Crystal record: Ag2CdTiSe2Te2 (Fmm2)

Ag2CdTiSe2Te2 was derived from Ag2CdSnSe2Te2 (Fmm2) by replacing Sn by Ti.

Method
The DFT code relaxed the cell in r2SCAN, with the DFT code's soft PAW datasets, plane waves to 500 eV, Gaussian smearing of 0.1 eV. A copy was also relaxed with the hybrid HSE06 and PBEsol.

Computing times, on virtual CPUs of a shared AMD EPYC server
Method | k-points | One run
r2SCAN | 6×6×6 | 3.1 min on 1 CPU
PBEsol | 6×6×6 | 2.2 min on 1 CPU
HSE06 | 6×6×6 | 2.8 min on 8 CPUs
One run is the wall time to compute the 8-atom cell from scratch, at fixed geometry with those k-points, plus any analysis of its bands, orbitals and charges, which differs between methods.

Spin-orbit coupling is left out of the properties listed below, though the crystal holds Te.

Structure
The crystal is orthorhombic (Fmm2). Its primitive cell in extended XYZ format, in Å:
8
Lattice="0 4.4261 6.1622 4.3118 0 6.1622 4.3118 4.4261 0" pbc="T T T"
Se 2.285 4.426 4.698
Se 6.339 4.426 4.698
Ag 2.156 2.213 6.142
Ag 6.468 6.639 12.304
Cd 4.312 4.426 9.408
Ti 4.312 4.426 3.389
Te 4.312 2.038 7.901
Te 4.312 6.814 7.901

Ti has 2 Se at 2.41 and 2 Te at 2.62 Å; Cd has 2 Se at 2.71 and 2 Te at 2.82 Å; Ag has 2 Se at 2.65 and 2 Te at 2.79 Å.

Properties
Property | r2SCAN | HSE06 | PBEsol
Band gap (eV) | 0.36 | 0.90 | 0.08
Formation energy (eV/atom) | −0.534 | −0.557 | −0.363
Volume per atom (Å³) | 29.40 | 29.66 | 28.27
Harmonic-mean electron mass (m_e) | 0.903 | n/a | n/a
Harmonic-mean hole mass (m_e) | 0.66 | 0.61 | n/a

In r2SCAN the gap is indirect; the conduction edge is mainly Ti d. r2SCAN+rVV10 in a DFT program has no result, as its electronic state failed the program's own checks.

Stability
At 0 K, r2SCAN finds no imaginary vibration at the zone centre.